Relaxed structures: Sc3InGaN5

Biaxial strain was applied to Sc3InGaN5 in the (001) plane. Positive strain is tensile. Indices refer to the conventional cell of the ordered crystal (Imm2). The atoms and the rest of the lattice relaxed, so that the only stress is the imposed one.

Sc3InGaN5 (Imm2), relaxed in HSE06 (VASP):
{"group": "Imm2", "cell": {"a": 3.16, "b": 4.519, "c": 15.761}, "sites": [["Ga", "2a", 0, 0, 0.0016], ["In", "2a", 0, 0, 0.8004], ["N", "2b", 0, 0.5, 0.1949], ["N", "2b", 0, 0.5, 0.41], ["N", "2b", 0, 0.5, 0.5973], ["N", "2b", 0, 0.5, 0.7997], ["N", "2b", 0, 0.5, 0.9993], ["Sc", "2a", 0, 0, 0.1974], ["Sc", "2a", 0, 0, 0.4028], ["Sc", "2a", 0, 0, 0.5966]]}

Sc3InGaN5 (Imm2), relaxed in PBEsol (VASP):
{"group": "Imm2", "cell": {"a": 3.154, "b": 4.512, "c": 15.709}, "sites": [["Ga", "2a", 0, 0, 0.002], ["In", "2a", 0, 0, 0.8003], ["N", "2b", 0, 0.5, 0.194], ["N", "2b", 0, 0.5, 0.4106], ["N", "2b", 0, 0.5, 0.598], ["N", "2b", 0, 0.5, 0.7997], ["N", "2b", 0, 0.5, 0.9991], ["Sc", "2a", 0, 0, 0.1972], ["Sc", "2a", 0, 0, 0.4025], ["Sc", "2a", 0, 0, 0.5966]]}

Sc3InGaN5 (Imm2), relaxed in r2SCAN (VASP):
{"group": "Imm2", "cell": {"a": 3.17, "b": 4.534, "c": 15.805}, "sites": [["Ga", "2a", 0, 0, 0.0017], ["In", "2a", 0, 0, 0.8005], ["N", "2b", 0, 0.5, 0.1948], ["N", "2b", 0, 0.5, 0.4103], ["N", "2b", 0, 0.5, 0.5972], ["N", "2b", 0, 0.5, 0.7996], ["N", "2b", 0, 0.5, 0.9993], ["Sc", "2a", 0, 0, 0.1973], ["Sc", "2a", 0, 0, 0.4028], ["Sc", "2a", 0, 0, 0.5966]]}

Sc3InGaN5 (Imm2), -1.5% biaxial strain in the (001) plane, relaxed in HSE06 (VASP):
{"group": "Imm2", "cell": {"a": 3.113, "b": 4.451, "c": 15.887}, "sites": [["Ga", "2a", 0, 0, 0.0016], ["In", "2a", 0, 0, 0.8005], ["N", "2b", 0, 0.5, 0.1947], ["N", "2b", 0, 0.5, 0.4102], ["N", "2b", 0, 0.5, 0.5972], ["N", "2b", 0, 0.5, 0.7998], ["N", "2b", 0, 0.5, 0.9993], ["Sc", "2a", 0, 0, 0.1974], ["Sc", "2a", 0, 0, 0.403], ["Sc", "2a", 0, 0, 0.5963]]}

Sc3InGaN5 (Imm2), -1.5% biaxial strain in the (001) plane, relaxed in PBEsol (VASP):
{"group": "Imm2", "cell": {"a": 3.107, "b": 4.444, "c": 15.843}, "sites": [["Ga", "2a", 0, 0, 0.0021], ["In", "2a", 0, 0, 0.8003], ["N", "2b", 0, 0.5, 0.1938], ["N", "2b", 0, 0.5, 0.4108], ["N", "2b", 0, 0.5, 0.5978], ["N", "2b", 0, 0.5, 0.7998], ["N", "2b", 0, 0.5, 0.9991], ["Sc", "2a", 0, 0, 0.1972], ["Sc", "2a", 0, 0, 0.4027], ["Sc", "2a", 0, 0, 0.5963]]}

Sc3InGaN5 (Imm2), -1.5% biaxial strain in the (001) plane, relaxed in r2SCAN (VASP):
{"group": "Imm2", "cell": {"a": 3.123, "b": 4.466, "c": 15.934}, "sites": [["Ga", "2a", 0, 0, 0.0017], ["In", "2a", 0, 0, 0.8005], ["N", "2b", 0, 0.5, 0.1946], ["N", "2b", 0, 0.5, 0.4105], ["N", "2b", 0, 0.5, 0.597], ["N", "2b", 0, 0.5, 0.7998], ["N", "2b", 0, 0.5, 0.9993], ["Sc", "2a", 0, 0, 0.1973], ["Sc", "2a", 0, 0, 0.403], ["Sc", "2a", 0, 0, 0.5963]]}

Sc3InGaN5 (Imm2), -3% biaxial strain in the (001) plane, relaxed in HSE06 (VASP):
{"group": "Imm2", "cell": {"a": 3.065, "b": 4.383, "c": 16.03}, "sites": [["Ga", "2a", 0, 0, 0.0017], ["In", "2a", 0, 0, 0.8005], ["N", "2b", 0, 0.5, 0.1944], ["N", "2b", 0, 0.5, 0.4104], ["N", "2b", 0, 0.5, 0.5971], ["N", "2b", 0, 0.5, 0.7999], ["N", "2b", 0, 0.5, 0.9993], ["Sc", "2a", 0, 0, 0.1974], ["Sc", "2a", 0, 0, 0.4032], ["Sc", "2a", 0, 0, 0.5961]]}

Sc3InGaN5 (Imm2), -3% biaxial strain in the (001) plane, relaxed in PBEsol (VASP):
{"group": "Imm2", "cell": {"a": 3.059, "b": 4.377, "c": 15.994}, "sites": [["Ga", "2a", 0, 0, 0.0022], ["In", "2a", 0, 0, 0.8004], ["N", "2b", 0, 0.5, 0.1935], ["N", "2b", 0, 0.5, 0.4111], ["N", "2b", 0, 0.5, 0.5978], ["N", "2b", 0, 0.5, 0.7998], ["N", "2b", 0, 0.5, 0.9992], ["Sc", "2a", 0, 0, 0.1972], ["Sc", "2a", 0, 0, 0.4029], ["Sc", "2a", 0, 0, 0.596]]}

Sc3InGaN5 (Imm2), -3% biaxial strain in the (001) plane, relaxed in r2SCAN (VASP):
{"group": "Imm2", "cell": {"a": 3.075, "b": 4.398, "c": 16.08}, "sites": [["Ga", "2a", 0, 0, 0.0018], ["In", "2a", 0, 0, 0.8006], ["N", "2b", 0, 0.5, 0.1943], ["N", "2b", 0, 0.5, 0.4108], ["N", "2b", 0, 0.5, 0.5969], ["N", "2b", 0, 0.5, 0.7998], ["N", "2b", 0, 0.5, 0.9993], ["Sc", "2a", 0, 0, 0.1973], ["Sc", "2a", 0, 0, 0.4032], ["Sc", "2a", 0, 0, 0.596]]}

Sc3InGaN5 (Imm2), -4.5% biaxial strain in the (001) plane, relaxed in HSE06 (VASP):
{"group": "Imm2", "cell": {"a": 3.018, "b": 4.315, "c": 16.192}, "sites": [["Ga", "2a", 0, 0, 0.0018], ["In", "2a", 0, 0, 0.8005], ["N", "2b", 0, 0.5, 0.1941], ["N", "2b", 0, 0.5, 0.4106], ["N", "2b", 0, 0.5, 0.5971], ["N", "2b", 0, 0.5, 0.8], ["N", "2b", 0, 0.5, 0.9994], ["Sc", "2a", 0, 0, 0.1974], ["Sc", "2a", 0, 0, 0.4034], ["Sc", "2a", 0, 0, 0.5958]]}

Sc3InGaN5 (Imm2), -4.5% biaxial strain in the (001) plane, relaxed in PBEsol (VASP):
{"group": "Imm2", "cell": {"a": 3.012, "b": 4.309, "c": 16.164}, "sites": [["Ga", "2a", 0, 0, 0.0022], ["In", "2a", 0, 0, 0.8004], ["N", "2b", 0, 0.5, 0.1931], ["N", "2b", 0, 0.5, 0.4113], ["N", "2b", 0, 0.5, 0.5978], ["N", "2b", 0, 0.5, 0.8], ["N", "2b", 0, 0.5, 0.9992], ["Sc", "2a", 0, 0, 0.1972], ["Sc", "2a", 0, 0, 0.4032], ["Sc", "2a", 0, 0, 0.5957]]}

Sc3InGaN5 (Imm2), -4.5% biaxial strain in the (001) plane, relaxed in r2SCAN (VASP):
{"group": "Imm2", "cell": {"a": 3.028, "b": 4.33, "c": 16.244}, "sites": [["Ga", "2a", 0, 0, 0.0018], ["In", "2a", 0, 0, 0.8006], ["N", "2b", 0, 0.5, 0.194], ["N", "2b", 0, 0.5, 0.4111], ["N", "2b", 0, 0.5, 0.5969], ["N", "2b", 0, 0.5, 0.8], ["N", "2b", 0, 0.5, 0.9993], ["Sc", "2a", 0, 0, 0.1972], ["Sc", "2a", 0, 0, 0.4035], ["Sc", "2a", 0, 0, 0.5957]]}

Sc3InGaN5 (Imm2), -4.5% biaxial strain in the (001) plane, other dimensions held, relaxed in HSE06 (VASP):
{"group": "Imm2", "cell": {"a": 3.018, "b": 4.315, "c": 15.761}, "sites": [["Ga", "2a", 0, 0, 0.002], ["In", "2a", 0, 0, 0.8009], ["N", "2b", 0, 0.5, 0.1944], ["N", "2b", 0, 0.5, 0.4105], ["N", "2b", 0, 0.5, 0.597], ["N", "2b", 0, 0.5, 0.7998], ["N", "2b", 0, 0.5, 0.9992], ["Sc", "2a", 0, 0, 0.1974], ["Sc", "2a", 0, 0, 0.4028], ["Sc", "2a", 0, 0, 0.5961]]}

Sc3InGaN5 (Imm2), -4.5% biaxial strain in the (001) plane, other dimensions held, relaxed in PBEsol (VASP):
{"group": "Imm2", "cell": {"a": 3.012, "b": 4.309, "c": 15.709}, "sites": [["Ga", "2a", 0, 0, 0.0025], ["In", "2a", 0, 0, 0.8008], ["N", "2b", 0, 0.5, 0.1935], ["N", "2b", 0, 0.5, 0.4112], ["N", "2b", 0, 0.5, 0.5976], ["N", "2b", 0, 0.5, 0.7997], ["N", "2b", 0, 0.5, 0.999], ["Sc", "2a", 0, 0, 0.1972], ["Sc", "2a", 0, 0, 0.4025], ["Sc", "2a", 0, 0, 0.596]]}

Sc3InGaN5 (Imm2), -4.5% biaxial strain in the (001) plane, other dimensions held, relaxed in r2SCAN (VASP):
{"group": "Imm2", "cell": {"a": 3.028, "b": 4.33, "c": 15.806}, "sites": [["Ga", "2a", 0, 0, 0.002], ["In", "2a", 0, 0, 0.8009], ["N", "2b", 0, 0.5, 0.1943], ["N", "2b", 0, 0.5, 0.4108], ["N", "2b", 0, 0.5, 0.5968], ["N", "2b", 0, 0.5, 0.7998], ["N", "2b", 0, 0.5, 0.9992], ["Sc", "2a", 0, 0, 0.1973], ["Sc", "2a", 0, 0, 0.4028], ["Sc", "2a", 0, 0, 0.5961]]}
